Magnetic moments of Ca3Mn2O7 (Cmc21)

The starting structure is Materials Project mp-19042.

VASP relaxed the atoms and the lattice in PBE+U, with PBE PAW potentials (O, Ca_pv, Mn_pv), a 520 eV cutoff, Gaussian smearing of 0.05 eV, U = 3.9 eV on Mn d and 5×5×4 k-points along the computed cell's own vectors. r2SCAN was run once at that geometry, with no U, from the same starting spins. The spins are collinear and spin–orbit coupling is left out, so no moment has an orbital part. An atom's moment is the part within a sphere round it, so the atoms' moments needn't add up to the cell's. In a test, such moments on V to Ni lay typically 0.2 to 0.4 μB from measured ordered moments. In a test, a search of spin orders like the one below ended with antiparallel spins for three in four known antiferromagnets, and with parallel ones for seven in eight ferromagnets.

Computing times, on virtual CPUs of a shared server
Method | k-points | Work | Runs | Total CPU time
PBE+U (VASP) | 5×5×4 | 1 cell of 24 atoms, relaxed | 4 | 3.3 h
r2SCAN (VASP) | 5×5×4 | 1 cell of 24 atoms, fixed geometry | 1 | 1.9 h
A total includes any relaxation, mostly from another method's geometry, and further runs for band edges, spin states, other properties or references, whose cells and meshes can differ.

The PBE+U formation energy is against the pure elements, each relaxed by the same method but with no U on Mn. It includes the fitted corrections of Wang et al. (2021) that the Materials Project uses: −0.687 eV for each O and −1.668 eV for each Mn. In a test on known compounds, such values lay typically 0.05 eV per atom from measured enthalpies, and over 0.18 in one case of ten. It doesn't show whether the crystal is stable against other compounds.

The crystal is orthorhombic, Cmc21 (No. 36), with a = 19.434 Å, b = 5.325 Å, c = 5.372 Å. These and the sites are of the conventional cell, and the computed one has 24 atoms.

Element | Site | Position | Spin moment in PBE+U (μB) | Spin moment in r2SCAN (μB)
O | 4a | 0, 0.6768, 0.2667 | −0.02 | 0.05
O | 8b | 0.0835, 0.0427, 0.4574 | −0.05 | 0.02
O | 8b | 0.1121, 0.4587, 0.0395 | −0.06 | 0.01
O | 8b | 0.3040, 0.3038, 0.2388 | −0.04 | 0.01
Ca | 4a | 0, 0.2444, 0.2063 | 0.01 | 0.01
Ca | 8b | 0.1872, 0.2437, 0.2882 | 0.01 | 0.01
Mn | 8b | 0.4017, 0.2497, 0.2496 | 3.10 | 2.84

Property | Method and value
Net spin moment of the 24-atom cell | PBE+U gives 12.00 μB, r2SCAN gives 12.00 μB
Formation energy | PBE+U gives −2.663 eV/atom
Volume | PBE+U gives 11.58 Å³ per atom

In PBE+U the state given has parallel spins, and a gap at the computed k-points. Its spins started with sizes of 5 μB on Mn. The crystal was first relaxed from a start with parallel spins, and two other patterns of signs were then tried at that geometry. The first state is the one given. The nearest other had antiparallel spins that cancel, and lay within 1 meV per atom of Mn of it, above or below. So small a difference leaves the true order open. The relaxation kept the symmetry of the atoms and their starting spins. Any distortions of under 0.02 Å were then averaged out.

The measured lattice constant a is 19.4177 Å at 298 K (Guiblin et al., 2001), while PBE+U gives 19.434 Å. The measured lattice constant b is 5.2421 Å at 298 K (Guiblin et al., 2001), while PBE+U gives 5.325 Å. The measured lattice constant c is 5.2347 Å at 298 K (Guiblin et al., 2001), while PBE+U gives 5.372 Å. The measured magnetic order is antiferromagnetic (quoted by Blasco et al., 2022).